Relaxed structures: K2TiF6

One point defect at a time was put into K2TiF6: F vacancy; K vacancy; F interstitial. The perfect cell has 27 atoms. Its lattice was held, and the atoms relaxed.

K2TiF6 (P-3m1), relaxed in PBEsol:
{"group": "P-3m1", "cell": {"a": 5.71, "c": 4.641}, "sites": [["F", "6i", 0.1571, 0.3142, 0.2251], ["K", "2d", "1/3", "2/3", 0.6993], ["Ti", "1a", 0, 0, 0]]}

A neutral F vacancy in K2TiF6 (P-3m1), 27-atom cell, spin-polarized, relaxed in PBEsol:
26
Lattice="5.7104 0 4.6413 -2.8552 4.9453 4.6413 -2.8552 -4.9453 4.6413" pbc="T T T"
Ti -0.029 -0.033 0.141
F -1.209 0.822 3.442
F -0.255 -1.711 3.856
Ti -0.19 -0.004 4.713
F 1.628 -0.259 4.861
F 0.05 1.693 5.533
F -2.811 -3.332 5.724
F 4.325 -0.774 5.833
K 0.056 -3.448 5.906
F -1.478 -0.6 5.862
F -1.56 4.235 5.974
K 2.922 1.714 6.074
K -2.95 1.729 6.227
K 0.156 3.167 7.831
K -2.92 -1.574 7.925
K 2.799 -1.797 7.974
F 1.35 0.629 8.052
F -0.05 -1.642 8.153
F -1.351 0.81 8.226
F 1.496 -4.222 8.306
F -4.359 0.645 8.324
F 2.877 3.286 8.444
Ti 0.024 -0.044 9.212
F 0.08 1.556 10.246
F -1.315 -0.791 10.309
F 1.368 -0.833 10.269

A neutral K vacancy in K2TiF6 (P-3m1), 27-atom cell, spin-polarized, relaxed in PBEsol:
{"group": "R3", "cell": {"a": 9.891, "c": 13.924}, "sites": [["F", "9b", 0.0037, 0.8203, 0.5938], ["F", "9b", 0.0129, 0.5118, 0.7427], ["F", "9b", 0.1571, 0.8222, 0.7432], ["F", "9b", 0.1574, 0.8194, 0.4077], ["F", "9b", 0.1577, 0.6745, 0.9227], ["F", "9b", 0.1618, 0.6716, 0.592], ["K", "3a", 0, 0, 0.104], ["K", "3a", 0, 0, 0.7675], ["K", "9b", 0.0185, 0.3516, 0.2273], ["Ti", "9b", 0.0082, 0.673, 0.0023]]}

A neutral F interstitial in K2TiF6 (P-3m1), 27-atom cell, spin-polarized, relaxed in PBEsol:
28
Lattice="5.7104 0 4.6413 -2.8552 4.9453 4.6413 -2.8552 -4.9453 4.6413" pbc="T T T"
F 0.026 -1.514 3.457
F -1.38 0.775 3.548
F 1.357 0.762 3.581
Ti -0.025 -0.035 4.573
Ti 5.677 -0.008 4.642
F -1.403 -0.898 5.501
F 4.298 -0.824 5.608
F -0.046 1.544 5.601
F -2.934 -3.451 5.749
F 1.255 -0.761 5.709
F -1.584 4.086 5.68
K -2.769 1.631 5.986
K 2.812 1.631 5.964
K -0.196 -3.233 6.151
K 0.078 3.441 7.695
F -1.308 0.237 7.762
K -3.015 -1.717 7.888
K 2.846 -1.652 7.863
F 2.84 3.443 8.149
F 1.516 -4.136 8.222
F 1.296 0.855 8.232
F 0.091 -1.615 8.297
F -4.311 0.794 8.386
Ti -0.024 0.023 9.242
F -1.023 1.716 9.226
F 1.324 -0.87 10.227
F -1.419 -0.711 10.236
F 0.388 1.265 10.714
